Relaxed structures: Sn2GeSi

Films of Sn2GeSi with (11-20) faces were cut to different thicknesses. Hydrogen caps every broken bond. Indices refer to the conventional cell of the ordered crystal (R3m). On the cubic axes of the simpler crystal in which Si and Ge aren't told apart, (11-20) is of the type {110}. The in-plane lattice was held at the bulk's, and all atoms relaxed.

Sn2GeSi (R3m), relaxed in PBEsol (GPAW):
{"group": "R3m", "cell": {"a": 4.278, "c": 20.947}, "sites": [["Ge", "3a", 0, 0, 0.1251], ["Si", "3a", 0, 0, 0.6249], ["Sn", "3a", 0, 0, 0.2512], ["Sn", "3a", 0, 0, 0.7488]]}

The (11-20) surface of Sn2GeSi (R3m), 4.3 Å film, hydrogen-capped, relaxed in PBEsol (GPAW):
16
Lattice="7.4064 -0.0002 0 -2.4713 6.9862 0 0 0 18.0087" pbc="T T F"
H 2.911 5.821 6.532
H 0.418 2.298 6.562
H 4.413 2.085 6.715
H -0.536 5.653 6.751
Sn 3.731 5.242 7.938
Sn 1.226 1.728 7.978
Ge 3.679 2.631 7.984
Si -1.261 6.137 7.982
Si -0.025 2.644 10.027
Sn -0.01 5.221 10.031
Ge 2.444 6.124 10.025
Sn 4.967 1.749 10.071
H 0.7 2.16 11.258
H 3.177 5.578 11.294
H -0.818 5.791 11.447
H 4.147 2.328 11.477

The (11-20) surface of Sn2GeSi (R3m), 6.4 Å film, hydrogen-capped, relaxed in PBEsol (GPAW):
20
Lattice="7.4064 -0.0002 0 -2.4713 6.9862 0 0 0 20.149" pbc="T T F"
H 2.913 5.842 6.545
H 0.397 2.291 6.578
H 4.403 2.084 6.69
H -0.526 5.654 6.764
Sn 3.734 5.243 7.946
Sn 1.222 1.728 7.99
Ge 3.681 2.628 7.969
Si -1.253 6.132 7.998
Sn 4.964 1.749 10.075
Si -0.004 2.627 10.075
Sn -0.014 5.226 10.075
Ge 2.474 6.104 10.075
Sn 1.222 1.728 12.159
Ge 3.681 2.628 12.18
Sn 3.734 5.243 12.203
Si -1.253 6.132 12.151
H -0.526 5.654 13.385
H 4.403 2.084 13.459
H 0.397 2.291 13.571
H 2.913 5.842 13.604

The (11-20) surface of Sn2GeSi (R3m), 8.6 Å film, hydrogen-capped, relaxed in PBEsol (GPAW):
24
Lattice="7.4064 -0.0002 0 -2.4713 6.9862 0 0 0 22.2894" pbc="T T F"
H 2.913 5.845 6.532
H 0.385 2.297 6.595
H 4.404 2.073 6.691
H -0.515 5.655 6.774
Sn 3.733 5.243 7.933
Sn 1.223 1.728 8
Ge 3.68 2.63 7.965
Si -1.255 6.133 8.001
Sn 4.962 1.752 10.079
Si 0 2.625 10.092
Sn -0.02 5.228 10.088
Ge 2.471 6.104 10.068
Sn 1.216 1.735 12.202
Ge 3.707 2.611 12.222
Sn 3.727 5.245 12.21
Si -1.235 6.118 12.197
Si -0.02 2.64 14.289
Sn -0.013 5.221 14.29
Ge 2.445 6.123 14.325
Sn 4.968 1.75 14.356
H 0.721 2.162 15.516
H 3.168 5.566 15.598
H -0.85 5.79 15.694
H 4.149 2.351 15.757
